Relaxed structures: TaNbO5

Biaxial strain was applied to TaNbO5 in the (001) plane. Positive strain is tensile. Indices refer to the conventional cell of the ordered crystal (Pm). The atoms and the rest of the lattice relaxed, so that the only stress is the imposed one.

TaNbO5 (Pm), -2% biaxial strain in the (001) plane, relaxed in PBEsol (VASP):
{"group": "Pm", "cell": {"a": 3.764, "b": 3.777, "c": 6.847, "beta": 105.67}, "sites": [["Nb", "1a", 0.8406, 0, 0.2196], ["O", "1a", 0.3134, 0, 0.1233], ["O", "1a", 0.6925, 0, 0.8777], ["O", "1a", 0.9302, 0, 0.5013], ["O", "1b", 0.1871, 0.5, 0.7758], ["O", "1b", 0.8984, 0.5, 0.208], ["Ta", "1a", 0.1379, 0, 0.7943]]}

TaNbO5 (Pm), -1% biaxial strain in the (001) plane, relaxed in PBEsol (VASP):
{"group": "Pm", "cell": {"a": 3.802, "b": 3.816, "c": 6.823, "beta": 106.12}, "sites": [["Nb", "1a", 0.3708, 0, 0.2162], ["O", "1a", 0.1853, 0, 0.8729], ["O", "1a", 0.5392, 0, 0.5006], ["O", "1a", 0.8112, 0, 0.1267], ["O", "1b", 0.3205, 0.5, 0.2008], ["O", "1b", 0.6164, 0.5, 0.7866], ["Ta", "1a", 0.6565, 0, 0.7961]]}

TaNbO5 (Pm), +1% biaxial strain in the (001) plane, relaxed in PBEsol (VASP):
{"group": "Pm", "cell": {"a": 3.879, "b": 3.893, "c": 6.752, "beta": 106.62}, "sites": [["Nb", "1a", 0.356, 0, 0.2108], ["O", "1a", 0.1837, 0, 0.8669], ["O", "1a", 0.5011, 0, 0.4997], ["O", "1a", 0.8147, 0, 0.1306], ["O", "1b", 0.3463, 0.5, 0.1973], ["O", "1b", 0.6484, 0.5, 0.7964], ["Ta", "1a", 0.6497, 0, 0.7983]]}

TaNbO5 (Pm), +2% biaxial strain in the (001) plane, relaxed in PBEsol (VASP):
{"group": "Pm", "cell": {"a": 3.917, "b": 3.931, "c": 6.721, "beta": 106.88}, "sites": [["Nb", "1a", 0.3543, 0, 0.2087], ["O", "1a", 0.1828, 0, 0.8651], ["O", "1a", 0.4999, 0, 0.4994], ["O", "1a", 0.8155, 0, 0.1316], ["O", "1b", 0.3479, 0.5, 0.1976], ["O", "1b", 0.6496, 0.5, 0.7982], ["Ta", "1a", 0.65, 0, 0.7994]]}

TaNbO5 (Pm), +2% biaxial strain in the (001) plane, other dimensions held, relaxed in PBEsol (VASP):
{"group": "Pm", "cell": {"a": 3.917, "b": 3.931, "c": 6.787, "beta": 106.39}, "sites": [["Nb", "1a", 0.356, 0, 0.2108], ["O", "1a", 0.1845, 0, 0.8666], ["O", "1a", 0.5018, 0, 0.4993], ["O", "1a", 0.8125, 0, 0.1294], ["O", "1b", 0.3436, 0.5, 0.1993], ["O", "1b", 0.6507, 0.5, 0.7962], ["Ta", "1a", 0.6509, 0, 0.7985]]}
